Relaxed structures: YNbO4

In YNbO4, every Y atom was replaced by Sc, La or Lu. Each began in the structure of YNbO4, and the atoms and the lattice relaxed within its symmetry.

LaNbO4 (P21), relaxed in PBEsol (VASP):
{"group": "P2_1", "cell": {"a": 5.206, "b": 5.378, "c": 5.524, "beta": 90.51}, "sites": [["La", "2a", 0.2531, 0.9326, 0.0205], ["Nb", "2a", 0.3054, 0.4195, 0.4707], ["O", "2a", 0.0103, 0.8943, 0.3882], ["O", "2a", 0.1619, 0.4032, 0.1407], ["O", "2a", 0.4484, 0.6681, 0.7089], ["O", "2a", 0.4653, 0.1824, 0.7134]]}

ScNbO4 (P21), held on the lattice of YNbO4, relaxed in PBEsol (VASP):
{"group": "P2_1", "cell": {"a": 5.158, "b": 5.177, "c": 5.333, "beta": 98.01}, "sites": [["Nb", "2a", 0.2816, 0.4362, 0.4624], ["O", "2a", 0.0481, 0.2018, 0.5946], ["O", "2a", 0.0915, 0.3418, 0.1238], ["O", "2a", 0.444, 0.7323, 0.6999], ["O", "2a", 0.4653, 0.7496, 0.237], ["Sc", "2a", 0.2688, 0.0383, 0.9587]]}
